Computed properties of OsPt5 (Cmmm)

This crystal was built from FePt5 (Cmmm) by replacing Fe by Os.

Structure relaxed by r2SCAN in our DFT code. Relaxed separately: the hybrid HSE06 (our DFT code), PBEsol (our DFT code) and the machine-learned potential PET-OMat-S.

Computing times, on virtual CPUs of a shared AMD EPYC server
Method | k-points | One run
r2SCAN (our DFT code) | 9×9×9 | 68 s on 1 CPU
r2SCAN (VASP) | 9×9×9 | not given
PBEsol (our DFT code) | 9×9×9 | 40 s on 1 CPU
r2SCAN+rVV10 (our DFT code) | 9×9×9 | 58 s on 1 CPU
HISS (our DFT code) | 7×7×7 | 2.3 min on 4 CPUs
HSE06 (our DFT code) | 7×7×7 | 56 s on 4 CPUs
PET-OMat-S | n/a | under 1 s on 1 CPU
One run is the wall time to compute the 6-atom cell from scratch, at fixed geometry with those k-points, plus any analysis of its bands, orbitals and charges, which differs between methods.

HSE06 tends to make a metal's bands too wide and its moments too large, so a GGA is often nearer to measurement. The density of states is a broadened average over interpolated bands, and can be 20% or more from the value at the Fermi level itself.

The crystal is orthorhombic (Cmmm). Its primitive cell in JSON:
{"lattice_angstrom": [[1.9481, -5.9379, 0.0], [1.9481, 5.9379, 0.0], [0.0, 0.0, 3.9053]], "species": ["Os", "Pt", "Pt", "Pt", "Pt", "Pt"], "fractional": [[0.0, 0.0, 0.0], [0.5, 0.5, 0.5], [0.6623, 0.3377, 0.0], [0.3377, 0.6623, 0.0], [0.8371, 0.1629, 0.5], [0.1629, 0.8371, 0.5]]}

Property | r2SCAN | HSE06 | PBEsol | PET-OMat-S
Formation energy (eV/atom) | 0.094 | 0.101 | 0.082 | 0.079
Volume per atom (Å³) | 15.06 | 14.89 | 14.83 | 15.38
Bulk modulus (GPa) | n/a | n/a | 307 | 251
Density of states at E_F (states/eV per atom) | 1.23 | 0.99 | 1.29 | n/a
Shear modulus (GPa) | n/a | n/a | 112 | 86
Debye temperature from elasticity (K) | n/a | n/a | 309 | 272
Highest phonon at Γ (cm⁻¹) | 188 | 194 | 193 | 179

It has no band gap in r2SCAN, and the states at the Fermi level are mainly Pt d and Os d. It has none in HISS or HSE06 either.

At 0 K, r2SCAN finds no imaginary vibration at the zone centre. In r2SCAN it is unstable against its elements.